Relaxed structures: ZnO

In ZnO, one Zn atom in 16 was replaced by Mg or Ga. All runs used one cell of 32 atoms, in which the atoms and the lattice relaxed.

Ga substituting for Zn in ZnO (Fm-3m), 1 in 16, relaxed in PBE (VASP):
{"group": "Im-3m", "cell": {"a": 8.711}, "sites": [["Ga", "2a", 0, 0, 0], ["O", "8c", 0.25, 0.25, 0.25], ["O", "12d", 0, 0.25, 0.5], ["O", "12e", 0, 0, 0.2372], ["Zn", "6b", 0, 0, 0.5], ["Zn", "24h", 0, 0.2509, 0.2509]]}
